Orthorhombic AgIrRh4Ni2Al8 from first principles

AgIrRh4Ni2Al8 was built from RuRh2NiAl4 (Amm2; itself made from RuAl by substitution) by replacing 50% of the Ru by Ir in an ordered pattern, then replacing Ru by Ag.

r2SCAN: meta-GGA DFT (VASP), gave the structure
PET-OMat-S: machine-learned potential, relaxed for itself

Computing times, on virtual CPUs of a shared Intel Xeon server
Method | k-points | One run
r2SCAN (VASP) | 6×6×6 | 3.6 min on 12 CPUs
SCAN (VASP) | 6×6×6 | 7.3 min on 8 CPUs
PET-OMat-S | n/a | under 1 s on 1 CPU
One run is the wall time to compute the 16-atom cell from scratch, at fixed geometry with those k-points, plus any analysis of its bands, orbitals and charges, which differs between methods.

The properties listed below are for a state with no moment on Ni. The density of states is a broadened average over interpolated bands, and can be 20% or more from the value at the Fermi level itself.

The crystal is orthorhombic (Imm2). Its primitive cell in extended XYZ format, in Å:
16
Lattice="0 -5.8446 0 4.2555 -2.9223 4.2711 -4.2555 2.9223 4.2711" pbc="T T T"
Al 0 -4.362 2.11
Al 0 -1.395 6.442
Al 2.159 -7.271 4.271
Al -2.159 -1.426 4.271
Al 0 -1.483 2.11
Al 0 -4.45 6.442
Al 2.159 -4.419 4.271
Al -2.159 1.426 4.271
Ni 2.102 -5.845 6.378
Ni -2.102 0 6.378
Ir 0 0 0.013
Ag 0 -2.922 4.329
Rh 0 0 4.258
Rh 0 -2.922 8.522
Rh 2.114 -5.845 2.137
Rh -2.114 0 2.137

Property | r2SCAN | PET-OMat-S
Formation energy (eV/atom) | −0.843 | −0.783
Volume per atom (Å³) | 13.28 | 13.59
Bulk modulus (GPa) | n/a | 169
Density of states within 0.4 eV of E_F (states/eV per atom) | 0.41 | n/a

It has no band gap in r2SCAN, and the states at the Fermi level are mainly Rh d and Ni d.

At 0 K, PET-OMat-S finds no imaginary vibration at the zone centre.